Relaxed structures: Sc2LiGa2

In Sc2LiGa2, a fraction x of the Ga atoms was replaced by Al. Every composition used one cell of 10 atoms with 4 of these sites, and the atoms and the lattice relaxed.

Sc2LiGa2 (P4/mbm), relaxed in GAM (VASP) (doubtful: it relaxed to a cell whose proportions differ from the given one's by over 8%):
{"group": "P4/mbm", "cell": {"a": 6.687, "c": 4.353}, "sites": [["Ga", "4h", 0.1384, 0.3616, 0.5], ["Li", "2b", 0, 0, 0.5], ["Sc", "4g", 0.1674, 0.6674, 0]]}

Sc2LiGa2 (P4/mbm), relaxed in r2SCAN+rVV10 (our DFT code):
{"group": "P4/mbm", "cell": {"a": 6.827, "c": 4.087}, "sites": [["Ga", "4h", 0.1356, 0.3644, 0.5], ["Li", "2b", 0, 0, 0.5], ["Sc", "4g", 0.1657, 0.6657, 0]]}

Sc2LiGa2 (P4/mbm), relaxed in HSE12s (our DFT code):
{"group": "P4/mbm", "cell": {"a": 6.852, "c": 4.144}, "sites": [["Ga", "4h", 0.1361, 0.3639, 0.5], ["Li", "2b", 0, 0, 0.5], ["Sc", "4g", 0.1655, 0.6655, 0]]}

Sc4Li2AlGa3 (Amm2), relaxed in PBEsol (our DFT code):
{"group": "Amm2", "cell": {"a": 4.102, "b": 9.595, "c": 9.637}, "sites": [["Al", "2b", 0.5, 0, 0.8649], ["Ga", "2b", 0.5, 0, 0.1359], ["Ga", "4e", 0.5, 0.1368, 0.4997], ["Li", "4e", 0.5, 0.2478, 0.2489], ["Sc", "2a", 0, 0, 0.3342], ["Sc", "2a", 0, 0, 0.6595], ["Sc", "4d", 0, 0.167, 0.0042]]}

Sc4Li2AlGa3 (Amm2), relaxed in GAM (VASP) (doubtful: it relaxed to a cell whose proportions differ from the given one's by over 8%):
{"group": "Amm2", "cell": {"a": 4.38, "b": 9.406, "c": 9.362}, "sites": [["Al", "2b", 0.5, 0, 0.8622], ["Ga", "2b", 0.5, 0, 0.1378], ["Ga", "4e", 0.5, 0.1391, 0.5021], ["Li", "4e", 0.5, 0.2496, 0.2512], ["Sc", "2a", 0, 0, 0.3317], ["Sc", "2a", 0, 0, 0.6677], ["Sc", "4d", 0, 0.1675, 0.9971]]}

Sc4Li2AlGa3 (Amm2), relaxed in r2SCAN+rVV10 (our DFT code):
{"group": "Amm2", "cell": {"a": 4.13, "b": 9.653, "c": 9.69}, "sites": [["Al", "2b", 0.5, 0, 0.8657], ["Ga", "2b", 0.5, 0, 0.135], ["Ga", "4e", 0.5, 0.1361, 0.5], ["Li", "4e", 0.5, 0.2478, 0.2489], ["Sc", "2a", 0, 0, 0.3337], ["Sc", "2a", 0, 0, 0.66], ["Sc", "4d", 0, 0.1674, 0.0039]]}

Sc4Li2AlGa3 (Amm2), relaxed in HSE06 (our DFT code):
{"group": "Amm2", "cell": {"a": 4.165, "b": 9.671, "c": 9.708}, "sites": [["Al", "2b", 0.5, 0, 0.8647], ["Ga", "2b", 0.5, 0, 0.1357], ["Ga", "4e", 0.5, 0.1371, 0.5002], ["Li", "4e", 0.5, 0.2481, 0.2491], ["Sc", "2a", 0, 0, 0.3342], ["Sc", "2a", 0, 0, 0.6605], ["Sc", "4d", 0, 0.1664, 0.0032]]}

Sc4Li2AlGa3 (Amm2), relaxed in HSE12s (our DFT code):
{"group": "Amm2", "cell": {"a": 4.177, "b": 9.678, "c": 9.714}, "sites": [["Al", "2b", 0.5, 0, 0.865], ["Ga", "2b", 0.5, 0, 0.1354], ["Ga", "4e", 0.5, 0.1368, 0.5003], ["Li", "4e", 0.5, 0.2481, 0.2491], ["Sc", "2a", 0, 0, 0.334], ["Sc", "2a", 0, 0, 0.6611], ["Sc", "4d", 0, 0.1666, 0.0029]]}

Sc2LiAlGa (Pmc21), relaxed in PBEsol (our DFT code):
{"group": "Pmc2_1", "cell": {"a": 4.148, "b": 6.809, "c": 6.798}, "sites": [["Al", "2b", 0.5, 0.3854, 0.8642], ["Ga", "2b", 0.5, 0.1131, 0.1361], ["Li", "2b", 0.5, 0.2455, 0.4976], ["Sc", "2a", 0, 0.0792, 0.836], ["Sc", "2a", 0, 0.4068, 0.1661]]}

Sc2LiAlGa (Pmc21), relaxed in GAM (VASP) (doubtful: it relaxed to a cell whose proportions differ from the given one's by over 8%):
{"group": "Pmc2_1", "cell": {"a": 4.439, "b": 6.55, "c": 6.564}, "sites": [["Al", "2b", 0.5, 0.3923, 0.1374], ["Ga", "2b", 0.5, 0.1147, 0.8585], ["Li", "2b", 0.5, 0.2473, 0.497], ["Sc", "2a", 0, 0.0841, 0.1715], ["Sc", "2a", 0, 0.4211, 0.8357]]}

Sc2LiAlGa (Pmc21), relaxed in r2SCAN+rVV10 (our DFT code):
{"group": "Pmc2_1", "cell": {"a": 4.181, "b": 6.846, "c": 6.833}, "sites": [["Al", "2b", 0.5, 0.3852, 0.8653], ["Ga", "2b", 0.5, 0.1142, 0.1355], ["Li", "2b", 0.5, 0.2453, 0.4977], ["Sc", "2a", 0, 0.0792, 0.8353], ["Sc", "2a", 0, 0.4077, 0.1662]]}

Sc2LiAlGa (Pmc21), relaxed in HSE06 (our DFT code):
{"group": "Pmc2_1", "cell": {"a": 4.204, "b": 6.859, "c": 6.851}, "sites": [["Al", "2b", 0.5, 0.3862, 0.8644], ["Ga", "2b", 0.5, 0.1135, 0.1364], ["Li", "2b", 0.5, 0.2461, 0.498], ["Sc", "2a", 0, 0.0802, 0.8357], ["Sc", "2a", 0, 0.4085, 0.1655]]}

Sc2LiAlGa (Pmc21), relaxed in HSE12s (our DFT code):
{"group": "Pmc2_1", "cell": {"a": 4.22, "b": 6.861, "c": 6.853}, "sites": [["Al", "2b", 0.5, 0.386, 0.8648], ["Ga", "2b", 0.5, 0.114, 0.1362], ["Li", "2b", 0.5, 0.2462, 0.4981], ["Sc", "2a", 0, 0.0803, 0.8353], ["Sc", "2a", 0, 0.4093, 0.1656]]}

Sc4Li2Al3Ga (Amm2), relaxed in PBEsol (our DFT code):
{"group": "Amm2", "cell": {"a": 4.194, "b": 9.655, "c": 9.622}, "sites": [["Al", "2b", 0.5, 0, 0.1359], ["Al", "4e", 0.5, 0.1366, 0.5005], ["Ga", "2b", 0.5, 0, 0.8628], ["Li", "4e", 0.5, 0.2478, 0.7514], ["Sc", "2a", 0, 0, 0.337], ["Sc", "2a", 0, 0, 0.6684], ["Sc", "4d", 0, 0.1618, 0.9961]]}

Sc4Li2Al3Ga (Amm2), relaxed in GAM (VASP) (doubtful: it relaxed to a cell whose proportions differ from the given one's by over 8%):
{"group": "Amm2", "cell": {"a": 4.466, "b": 9.205, "c": 9.214}, "sites": [["Al", "2b", 0.5, 0, 0.1417], ["Al", "4e", 0.5, 0.1389, 0.4965], ["Ga", "2b", 0.5, 0, 0.8615], ["Li", "4e", 0.5, 0.2478, 0.748], ["Sc", "2a", 0, 0, 0.3325], ["Sc", "2a", 0, 0, 0.6686], ["Sc", "4d", 0, 0.1686, 0.0034]]}

Sc4Li2Al3Ga (Amm2), relaxed in r2SCAN+rVV10 (our DFT code):
{"group": "Amm2", "cell": {"a": 4.226, "b": 9.712, "c": 9.674}, "sites": [["Al", "2b", 0.5, 0, 0.1354], ["Al", "4e", 0.5, 0.1358, 0.5001], ["Ga", "2b", 0.5, 0, 0.8636], ["Li", "4e", 0.5, 0.2477, 0.7513], ["Sc", "2a", 0, 0, 0.3366], ["Sc", "2a", 0, 0, 0.6686], ["Sc", "4d", 0, 0.1623, 0.9965]]}

Sc4Li2Al3Ga (Amm2), relaxed in HSE06 (our DFT code):
{"group": "Amm2", "cell": {"a": 4.243, "b": 9.726, "c": 9.689}, "sites": [["Al", "2b", 0.5, 0, 0.1363], ["Al", "4e", 0.5, 0.1363, 0.5], ["Ga", "2b", 0.5, 0, 0.8629], ["Li", "4e", 0.5, 0.2481, 0.7511], ["Sc", "2a", 0, 0, 0.3369], ["Sc", "2a", 0, 0, 0.6677], ["Sc", "4d", 0, 0.1625, 0.997]]}

Sc4Li2Al3Ga (Amm2), relaxed in HSE12s (our DFT code):
{"group": "Amm2", "cell": {"a": 4.259, "b": 9.725, "c": 9.689}, "sites": [["Al", "2b", 0.5, 0, 0.136], ["Al", "4e", 0.5, 0.1359, 0.4999], ["Ga", "2b", 0.5, 0, 0.8632], ["Li", "4e", 0.5, 0.2481, 0.751], ["Sc", "2a", 0, 0, 0.3366], ["Sc", "2a", 0, 0, 0.6678], ["Sc", "4d", 0, 0.1629, 0.9973]]}

Sc2LiAl2 (P4/mbm), relaxed in PBEsol (our DFT code):
{"group": "P4/mbm", "cell": {"a": 6.822, "c": 4.244}, "sites": [["Al", "4h", 0.1371, 0.3629, 0.5], ["Li", "2b", 0, 0, 0.5], ["Sc", "4g", 0.163, 0.663, 0]]}

Sc2LiAl2 (P4/mbm), relaxed in GAM (VASP) (doubtful: it relaxed to a cell whose proportions differ from the given one's by over 8%):
{"group": "P4/mbm", "cell": {"a": 6.474, "c": 4.487}, "sites": [["Al", "4h", 0.1399, 0.3601, 0.5], ["Li", "2b", 0, 0, 0.5], ["Sc", "4g", 0.1684, 0.6684, 0]]}

Sc2LiAl2 (P4/mbm), relaxed in r2SCAN+rVV10 (our DFT code):
{"group": "P4/mbm", "cell": {"a": 6.862, "c": 4.276}, "sites": [["Al", "4h", 0.1364, 0.3636, 0.5], ["Li", "2b", 0, 0, 0.5], ["Sc", "4g", 0.1635, 0.6635, 0]]}

Sc2LiAl2 (P4/mbm), relaxed in HSE06 (our DFT code):
{"group": "P4/mbm", "cell": {"a": 6.867, "c": 4.287}, "sites": [["Al", "4h", 0.1368, 0.3632, 0.5], ["Li", "2b", 0, 0, 0.5], ["Sc", "4g", 0.1634, 0.6634, 0]]}

Sc2LiAl2 (P4/mbm), relaxed in HSE12s (our DFT code):
{"group": "P4/mbm", "cell": {"a": 6.866, "c": 4.301}, "sites": [["Al", "4h", 0.1365, 0.3635, 0.5], ["Li", "2b", 0, 0, 0.5], ["Sc", "4g", 0.1637, 0.6637, 0]]}
